Relaxed structures: RuCo2Ni2Si10

Hydrostatic pressure was applied to RuCo2Ni2Si10. The atoms and the lattice relaxed at each pressure.

RuCo2Ni2Si10 (R3m), unstable to distortion according to a learned potential, relaxed in SCAN (VASP):
{"group": "R3m", "cell": {"a": 3.771, "c": 47.507}, "sites": [["Co", "3a", 0, 0, 0.1986], ["Co", "3a", 0, 0, 0.597], ["Ni", "3a", 0, 0, 0.4032], ["Ni", "3a", 0, 0, 0.8009], ["Ru", "3a", 0, 0, 0.0006], ["Si", "3a", 0, 0, 0.0515], ["Si", "3a", 0, 0, 0.1516], ["Si", "3a", 0, 0, 0.2474], ["Si", "3a", 0, 0, 0.3533], ["Si", "3a", 0, 0, 0.4519], ["Si", "3a", 0, 0, 0.5491], ["Si", "3a", 0, 0, 0.6442], ["Si", "3a", 0, 0, 0.7521], ["Si", "3a", 0, 0, 0.8512], ["Si", "3a", 0, 0, 0.9473]]}

RuCo2Ni2Si10 (R3m), at 1.5 GPa, relaxed in PBEsol (VASP):
{"group": "R3m", "cell": {"a": 3.77, "c": 47.499}, "sites": [["Co", "3a", 0, 0, 0.1986], ["Co", "3a", 0, 0, 0.5969], ["Ni", "3a", 0, 0, 0.4033], ["Ni", "3a", 0, 0, 0.8009], ["Ru", "3a", 0, 0, 0.0006], ["Si", "3a", 0, 0, 0.0517], ["Si", "3a", 0, 0, 0.1516], ["Si", "3a", 0, 0, 0.2474], ["Si", "3a", 0, 0, 0.3537], ["Si", "3a", 0, 0, 0.4519], ["Si", "3a", 0, 0, 0.549], ["Si", "3a", 0, 0, 0.6441], ["Si", "3a", 0, 0, 0.7521], ["Si", "3a", 0, 0, 0.8511], ["Si", "3a", 0, 0, 0.9471]]}

RuCo2Ni2Si10 (R3m), at 3 GPa, relaxed in PBEsol (VASP):
{"group": "R3m", "cell": {"a": 3.76, "c": 47.383}, "sites": [["Co", "3a", 0, 0, 0.4031], ["Co", "3a", 0, 0, 0.8014], ["Ni", "3a", 0, 0, 0.1991], ["Ni", "3a", 0, 0, 0.5967], ["Ru", "3a", 0, 0, 0.9994], ["Si", "3a", 0, 0, 0.0529], ["Si", "3a", 0, 0, 0.1489], ["Si", "3a", 0, 0, 0.2479], ["Si", "3a", 0, 0, 0.3559], ["Si", "3a", 0, 0, 0.451], ["Si", "3a", 0, 0, 0.5481], ["Si", "3a", 0, 0, 0.6463], ["Si", "3a", 0, 0, 0.7526], ["Si", "3a", 0, 0, 0.8484], ["Si", "3a", 0, 0, 0.9483]]}

RuCo2Ni2Si10 (R3m), at 4.5 GPa, relaxed in PBEsol (VASP):
{"group": "R3m", "cell": {"a": 3.75, "c": 47.273}, "sites": [["Co", "3a", 0, 0, 0.1986], ["Co", "3a", 0, 0, 0.5969], ["Ni", "3a", 0, 0, 0.4033], ["Ni", "3a", 0, 0, 0.8009], ["Ru", "3a", 0, 0, 0.0006], ["Si", "3a", 0, 0, 0.0517], ["Si", "3a", 0, 0, 0.1516], ["Si", "3a", 0, 0, 0.2474], ["Si", "3a", 0, 0, 0.3538], ["Si", "3a", 0, 0, 0.4519], ["Si", "3a", 0, 0, 0.549], ["Si", "3a", 0, 0, 0.6441], ["Si", "3a", 0, 0, 0.7522], ["Si", "3a", 0, 0, 0.851], ["Si", "3a", 0, 0, 0.9471]]}

RuCo2Ni2Si10 (R3m), at 4.5 GPa, relaxed in SCAN (VASP):
{"group": "R3m", "cell": {"a": 3.742, "c": 47.161}, "sites": [["Co", "3a", 0, 0, 0.1986], ["Co", "3a", 0, 0, 0.597], ["Ni", "3a", 0, 0, 0.4032], ["Ni", "3a", 0, 0, 0.8009], ["Ru", "3a", 0, 0, 0.0006], ["Si", "3a", 0, 0, 0.0515], ["Si", "3a", 0, 0, 0.1516], ["Si", "3a", 0, 0, 0.2473], ["Si", "3a", 0, 0, 0.3535], ["Si", "3a", 0, 0, 0.4519], ["Si", "3a", 0, 0, 0.5491], ["Si", "3a", 0, 0, 0.6442], ["Si", "3a", 0, 0, 0.7521], ["Si", "3a", 0, 0, 0.8511], ["Si", "3a", 0, 0, 0.9473]]}
